Computed properties of PdNb2Se5S (Cm)

This crystal was modelled from PdNb2S6 (C2/m) by replacing 83.3% of the S by Se in an ordered pattern.

We optimised the atoms and lattice with plane-wave r2SCAN+D3(BJ) in our DFT code, keeping the symmetry. We then ran the hybrid HSE06+D3(BJ) (our DFT code) on the result. For comparison we relaxed it with rVV10 (our DFT code).

Computing times, on virtual CPUs of a shared Intel Xeon server
Method | k-points | One run
r2SCAN+D3(BJ) (our DFT code) | 9×9×9 | 3.7 min on 4 CPUs
r2SCAN+D3(BJ) (VASP) | 9×9×9 | not given
rVV10 (our DFT code) | 9×9×9 | 5.3 min on 2 CPUs
HSE06+D3(BJ) (our DFT code) | 9×9×9 | 4.5 min on 16 CPUs
One run is the wall time to compute the 9-atom cell from scratch, at fixed geometry with those k-points, plus any analysis of its bands, orbitals and charges, which differs between methods.

The formation energy's elemental references include the S8 molecule. HSE06+D3(BJ) tends to make a metal's bands too wide and its moments too large, so a GGA is often nearer to measurement. The density of states is a broadened average over interpolated bands, and can be 20% or more from the value at the Fermi level itself.

data_PdNb2Se5S
_symmetry_space_group_name_H-M 'Cm'
_symmetry_Int_Tables_number 8
_cell_length_a 12.499
_cell_length_b 3.361
_cell_length_c 10.368
_cell_angle_alpha 90
_cell_angle_beta 116.62
_cell_angle_gamma 90
loop_
_atom_site_label
_atom_site_fract_x
_atom_site_fract_y
_atom_site_fract_z
Se1 0.9944 0 0.7564
Se2 0.0086 0 0.2378
Se3 0.785 0 0.8757
Se4 0.223 0 0.128
Se5 0.6527 0 0.5398
S1 0.3281 0 0.4612
Nb1 0.6849 0 0.295
Nb2 0.3196 0 0.7072
Pd1 0.0037 0 0.9989

Method | Formation energy (eV/atom) | Volume per atom (Å³) | Density of states within 0.4 eV of E_F (states/eV per atom)
r2SCAN+D3(BJ) | −0.847 | 21.63 | 0.17
HSE06+D3(BJ) | n/a | n/a | 0.13
rVV10 | −0.702 | 22.51 | 0.22

It has no band gap in r2SCAN+D3(BJ), and the states at the Fermi level are mainly Nb d and Se p. It has none in HSE06+D3(BJ) either.